Crystal record: TiWP (Pmmn)

TiWP was modelled from TiVP (Pmmn) by replacing V by W.

How was it computed?
Our DFT code relaxed the cell in PBEsol, with our DFT code's soft PAW datasets, plane waves to 420 eV, Gaussian smearing of 0.1 eV. A copy was also relaxed with the machine-learned potential MACE-MPA-0.

Computing times, on virtual CPUs of a shared AMD EPYC server
Method | k-points | One run
PBEsol (our DFT code) | 11×11×6 | 41 s on 1 CPU
MS-B86bl (VASP) | 11×11×6 | not given
r2SCAN (VASP) | 11×11×6 | not given
HSE06 (our DFT code) | 9×9×5 | 52 s on 4 CPUs
HSE03 (our DFT code) | 9×9×5 | 57 s on 4 CPUs
MACE-MPA-0 | n/a | under 1 s on 1 CPU
One run is the wall time to compute the 6-atom cell from scratch, at fixed geometry with those k-points, plus any analysis of its bands, orbitals and charges, which differs between methods.

The formation energy's elemental references include orthorhombic P. The plasma energy is the unscreened one, from the bands' slopes on the Fermi surface, which was sampled on a fine grid of its own, and not on the k-mesh. It is not the plasmon's energy, which is shifted by transitions between bands. Among metals that have been measured, Drude fits to optical data mostly come within 10% of such values for simple and noble metals. They are up to about 40% lower for transition metals and their compounds, and lower still for strongly correlated ones. The mean over directions is a root mean square. Spin-orbit coupling can matter with W: in tests on metals with 5d elements, it lowered the plasma energy by 5% typically and 17% at most. The resistivity is only the part that phonons cause in a perfect, ordered crystal, by the Boltzmann equation with harmonic phonons and no thermal expansion. In tests, half of 74 compounds measured 1.1 to 2 times r2SCAN's value, or 1.2 to 2.1 times PBEsol's, in part from their defects. A quarter measured more, carbides often several times as much, and a few about a third less than was computed. Spin-orbit coupling is left out, and can matter with W: in tests with Ta, W, Re, Ir and Pt, leaving it out put the resistivity 4 to 36% low. With a mean free path under about 3 nm a real metal's resistivity begins to saturate. That is left out, and may be why PBEsol puts titanium's and vanadium's about 25% high. The mean over directions is the inverse of the mean conductivity, and is near a polycrystal's value.

Where are the atoms?
The crystal is orthorhombic (Pmmn). Its primitive cell in POSCAR format:
TiWP
1.0
3.2524 0 0
0 4.0397 0
0 0 6.6637
P Ti W
2 2 2
Direct
0 0 0.7821
0.5 0.5 0.2179
0 0 0.1477
0.5 0.5 0.8523
0 0.5 0.5044
0.5 0 0.4956

What does the calculation predict?
Formation energy (eV/atom): PBEsol gives −0.677, MACE-MPA-0 gives −0.642
Volume per atom (Å³): PBEsol gives 14.59, MACE-MPA-0 gives 15.02
Resistivity from phonons at 300 K (mean over directions), in μΩ cm: PBEsol gives 50.7
Drude plasma energy (mean over directions), in eV: PBEsol gives 3.99

It has no band gap in PBEsol, and the states at the Fermi level are mainly Ti d and W d. It has none in HSE06 or HSE03 either.

What is known of its stability?
At 0 K, PBEsol finds no imaginary vibration in a supercell of 192 atoms.